Relaxed structures: Si5CGe4

The amount of Bi in Si5CGe4 was varied, by putting it in place of one Ge atom (site 1 of 2) in cells of 20 and 10 atoms. In each cell the atoms and the lattice relaxed.

Bi substituting for Ge (site 1 of 2) in Si5CGe4 (Imm2), 12.5% Bi, relaxed in PBEsol (GPAW):
20
Lattice="-3.8454 0.0037 5.2924 -3.8438 -0.0032 -5.2912 1.9233 -9.4902 -2.6524" pbc="T T T"
Si -1.915 -9.448 -7.481
Ge -1.921 -7.755 -3.973
Ge -1.939 -3.669 -3.999
Si -1.752 -1.536 -2.89
Si -1.921 -5.702 -2.738
Si -1.921 -9.317 -2.104
Ge -3.846 -5.951 -1.376
C -3.839 -9.458 -1.305
C -0.005 -9.426 -1.304
Ge 0.002 -5.85 -1.347
Bi -3.845 -1.736 -1.319
Si -3.841 -7.981 -0.093
Si -0.004 -7.931 -0.102
Si 0 -3.784 -0.133
Si -3.844 -4.02 -0.013
Ge -1.921 -7.776 1.331
Ge -1.905 -3.656 1.294
Si -2.094 -1.508 2.4
Si -1.924 -5.704 2.546
Ge -3.844 -1.663 4.017

Bi substituting for Ge (site 1 of 2) in Si5CGe4 (Imm2), 25% Bi, relaxed in PBEsol (GPAW):
10
Lattice="3.912 0.0001 -0.0001 -0.0002 0.0146 5.3614 -1.9558 -9.5412 -2.7067" pbc="T T T"
Si 1.957 -9.295 -2.058
C 0 -9.433 -1.355
Ge 0 -5.973 -1.412
Si 0 -7.994 -0.096
Si 0 -4.023 -0.057
Ge 1.956 -7.801 1.325
Ge 1.956 -3.728 1.278
Si 1.956 -1.526 2.279
Si 1.956 -5.746 2.588
Bi 0 -1.666 4.052
